Computed properties of V6CuNi (Pm-3)

V6CuNi was derived from V6FeNi (Pm-3) by replacing Fe by Cu.

How was it computed?
We optimised the atoms and lattice with plane-wave PBE in Quantum ESPRESSO, keeping the symmetry. For comparison we relaxed it with the machine-learned potential MACE-MPA-0 and LDA (VASP).

Computing times, on virtual CPUs of a shared server
Method | k-points | One run
PBE (Quantum ESPRESSO) | 9×9×9 | 1.9 min on 6 CPUs
LDA (VASP) | 9×9×9 | not given
r2SCAN (VASP) | 9×9×9 | not given
MACE-MPA-0 | n/a | under 1 s on 1 CPU
One run is the wall time to compute the 8-atom cell from scratch, at fixed geometry with those k-points, plus any analysis of its bands, orbitals and charges, which differs between methods.

The density of states is a broadened average over interpolated bands, and can be 20% or more from the value at the Fermi level itself. The properties listed below are for a state with no moment on Ni.

Where are the atoms?
The crystal is cubic (Pm-3). Its primitive cell in extended XYZ format, in Å:
8
Lattice="-4.6868 0 0 0 0 4.6868 0 4.6868 0" pbc="T T T"
V 0 2.343 3.529
V -2.343 1.158 0
V -1.158 0 2.343
V 0 2.343 1.158
V -2.343 3.529 0
V -3.529 0 2.343
Cu -2.343 2.343 2.343
Ni 0 0 0

What does the calculation predict?
Property | Method and value
Formation energy (eV/atom) | PBE gives −0.062, MACE-MPA-0 gives −0.022, LDA gives −0.068
Volume per atom (Å³) | PBE gives 12.87, MACE-MPA-0 gives 12.79, LDA gives 12.08
Bulk modulus (GPa) | MACE-MPA-0 gives 134
Density of states at E_F (states/eV per atom) | PBE gives 1.47, LDA gives 1.40
Shear modulus (GPa) | MACE-MPA-0 gives 56
Debye temperature from elasticity (K) | MACE-MPA-0 gives 406
Highest phonon at Γ (cm⁻¹) | MACE-MPA-0 gives 178

It has no band gap in PBE, and the states at the Fermi level are mainly V d. Local-orbital optB88-vdW in the program SIESTA disagrees on the highest TO phonon at Γ, giving 318 cm⁻¹.

What is known of its stability?
At 0 K, PBE in the program VASP finds no imaginary vibration at the zone centre.